Orthorhombic Mo3Au5 from first principles

This crystal was built from Cr3Au5 (Cmmm) by replacing Cr by Mo.

r2SCAN: meta-GGA DFT (VASP), gave the structure
PBEsol: plane-wave DFT (VASP), relaxed for itself
PET-OMat-S: machine-learned potential, relaxed for itself

Computing times, on virtual CPUs of a shared Intel Xeon server
Method | k-points | One run
r2SCAN (VASP) | 7×7×8 | not given
r2SCAN (GPAW) | 7×7×8 | 2.5 min on 8 CPUs
PBEsol (VASP) | 7×7×8 | not given
MS1 (VASP) | 7×7×8 | not given
PET-OMat-S | n/a | under 1 s on 1 CPU
PBEsol+DMFT (w2dynamics) | 8×6×6 | not given
One run is the wall time to compute the 8-atom cell from scratch, at fixed geometry with those k-points, plus any analysis of its bands, orbitals and charges, which differs between methods. DMFT's k-points and times are for primitive cells, which can have fewer atoms, and one run covers its bands and all the iterations of its loop.

The cell's proportions changed by 30% as it relaxed. The density of states is a broadened average over interpolated bands, and can be 20% or more from the value at the Fermi level itself.

The crystal is orthorhombic (Cmmm). Its primitive cell in extended XYZ format, in Å:
8
Lattice="-5.7905 -0.6872 0 0.1699 -5.8287 0 0 0 4.001" pbc="T T T"
Mo 0 0 0
Mo -4.605 -1.71 2
Mo -1.016 -4.806 2
Au -2.81 -3.258 0
Au 0.085 -2.914 0
Au -2.895 -0.344 0
Au -1.539 -1.785 2
Au -4.081 -4.731 2

Property | Method and value
Formation energy (eV/atom) | r2SCAN gives 0.340, PBEsol gives 0.287, PET-OMat-S gives 0.282
Volume per atom (Å³) | r2SCAN gives 16.94, PBEsol gives 16.33, PET-OMat-S gives 17.13
Bulk modulus (GPa) | PET-OMat-S gives 163
Density of states at E_F (states/eV per atom) | r2SCAN gives 0.93, PBEsol gives 1.18

It has no band gap in r2SCAN, and the states at the Fermi level are mainly Mo d and Au d. Dynamical mean-field theory (PBEsol+DMFT in w2dynamics; U = 3.2 eV and J = 0.53 eV on Mo d) describes the paramagnet at 600 K. Such results depend on U and J. The paramagnet is a Fermi liquid. It has a mass enhancement of 1.2 and no large unscreened d moment.

At 0 K, PET-OMat-S finds it unstable, with imaginary vibration in a supercell of 64 atoms (down to 27i cm⁻¹). In r2SCAN it is unstable against its elements.